Relaxed structures: MgMnZn6

Films of MgMnZn6 with (010) faces were cut to different thicknesses. Each has the bulk's composition, and bare surfaces. Indices refer to the conventional cell of the ordered crystal (Amm2). The in-plane lattice was held at the bulk's, and all atoms relaxed.

The (010) surface of MgMnZn6 (Amm2), 4.1 Å film, spin-polarized, relaxed in PBEsol:
8
Lattice="6.8144 0 0 0 4.0677 0 0 0 16.931" pbc="T T F"
Zn 3.087 2.034 6.745
Zn 1.606 0 6.851
Mg 3.733 0 8.466
Zn 6.51 0 8.466
Mn 1.172 2.034 8.466
Zn 5.313 2.034 8.466
Zn 1.606 0 10.08
Zn 3.087 2.034 10.186

The (010) surface of MgMnZn6 (Amm2), 8.3 Å film, spin-polarized, relaxed in PBEsol:
16
Lattice="6.8144 0 0 0 4.0677 0 0 0 21.0644" pbc="T T F"
Zn 3.088 2.034 6.803
Zn 1.416 0 7.031
Zn 5.634 2.034 7.487
Mg 3.716 0 8.46
Mn 1.286 2.034 8.527
Zn 6.377 0 8.737
Zn 1.567 0 10.151
Zn 6.439 2.034 10.514
Zn 3.031 2.034 10.55
Zn 4.974 0 10.913
Zn 2.97 0 12.327
Mn 4.693 2.034 12.537
Mg 0.308 0 12.604
Zn 2.227 2.034 13.577
Zn 4.823 0 14.033
Zn 6.496 2.034 14.261

The (010) surface of MgMnZn6 (Amm2), 12.4 Å film, spin-polarized, relaxed in PBEsol:
24
Lattice="6.8144 0 0 0 4.0677 0 0 0 25.1978" pbc="T T F"
Zn 3.095 2.034 6.806
Zn 1.407 0 7.067
Zn 5.696 2.034 7.491
Mg 3.775 0 8.367
Mn 1.325 2.034 8.58
Zn 6.431 0 8.848
Zn 1.678 0 10.254
Zn 3.239 2.034 10.425
Zn 6.432 2.034 10.555
Zn 4.808 0 10.871
Zn 2.994 0 12.599
Mg 6.792 0 12.599
Zn 1.654 2.034 12.599
Mn 4.765 2.034 12.599
Zn 4.808 0 14.327
Zn 6.432 2.034 14.643
Zn 3.239 2.034 14.772
Zn 1.678 0 14.944
Zn 6.431 0 16.35
Mn 1.325 2.034 16.618
Mg 3.775 0 16.831
Zn 5.696 2.034 17.707
Zn 1.407 0 18.131
Zn 3.095 2.034 18.392
